Relaxed structures: Ti2ZrCN2

The amount of B in Ti2ZrCN2 was varied, by putting it in place of one N atom (next to 6 Ti) in cells of 24 and 12 atoms. In each cell the atoms and the lattice relaxed.

B substituting for N (next to 6 Ti) in Ti2ZrCN2 (P3m1), 12.5% B, relaxed in r2SCAN (VASP):
{"group": "P3m1", "cell": {"a": 6.268, "c": 7.627}, "sites": [["B", "1a", 0, 0, 0.1649], ["C", "1b", "1/3", "2/3", 0.4872], ["C", "3d", 0.335, 0.1675, 0.4864], ["N", "1c", "2/3", "1/3", 0.8474], ["N", "3d", 0.0004, 0.5002, 0.1611], ["N", "3d", 0.1675, 0.3351, 0.8494], ["Ti", "1b", "1/3", "2/3", 0.0092], ["Ti", "1c", "2/3", "1/3", 0.3297], ["Ti", "3d", 0.1692, 0.3383, 0.3285], ["Ti", "3d", 0.3336, 0.1668, 0.0098], ["Zr", "1a", 0, 0, 0.6626], ["Zr", "3d", 0.5001, 0.0003, 0.6644]]}

B substituting for N (next to 6 Ti) in Ti2ZrCN2 (P3m1), 12.5% B, relaxed in PBEsol (VASP):
{"group": "P3m1", "cell": {"a": 6.218, "c": 7.564}, "sites": [["B", "1a", 0, 0, 0.1655], ["C", "1b", "1/3", "2/3", 0.4863], ["C", "3d", 0.3345, 0.1673, 0.4855], ["N", "1c", "2/3", "1/3", 0.8484], ["N", "3d", 0.0003, 0.5002, 0.162], ["N", "3d", 0.1673, 0.3347, 0.8499], ["Ti", "1b", "1/3", "2/3", 0.0096], ["Ti", "1c", "2/3", "1/3", 0.3283], ["Ti", "3d", 0.1699, 0.3397, 0.328], ["Ti", "3d", 0.3353, 0.1677, 0.0089], ["Zr", "1a", 0, 0, 0.6633], ["Zr", "3d", 0.5001, 0.0003, 0.6652]]}

B substituting for N (next to 6 Ti) in Ti2ZrCN2 (P3m1), 25% B, relaxed in r2SCAN (VASP):
12
Lattice="2.7253 0 -1.5734 -2.7253 0 -1.5734 0 15.3897 0" pbc="T T T"
B -0.908 1.27 -1.573
Ti 0.908 2.604 -1.573
Zr -0.908 5.174 -1.573
N 0.908 6.588 -1.573
N -0.908 8.939 -1.573
Ti 0.908 10.18 -1.573
Zr -0.908 12.751 -1.573
N 0.908 14.111 -1.573
C 0 3.843 0
Ti 0 7.811 0
C 0 11.391 0
Ti 0 15.372 0

B substituting for N (next to 6 Ti) in Ti2ZrCN2 (P3m1), 25% B, relaxed in PBEsol (VASP):
12
Lattice="2.7008 0 -1.5593 -2.7008 0 -1.5593 0 15.2806 0" pbc="T T T"
B -0.9 1.264 -1.559
Ti 0.9 2.599 -1.559
Zr -0.9 5.154 -1.559
N 0.9 6.545 -1.559
N -0.9 8.881 -1.559
Ti 0.9 10.098 -1.559
Zr -0.9 12.655 -1.559
N 0.9 14.024 -1.559
C 0 3.804 0
Ti 0 7.758 0
C 0 11.303 0
Ti 0 15.24 0
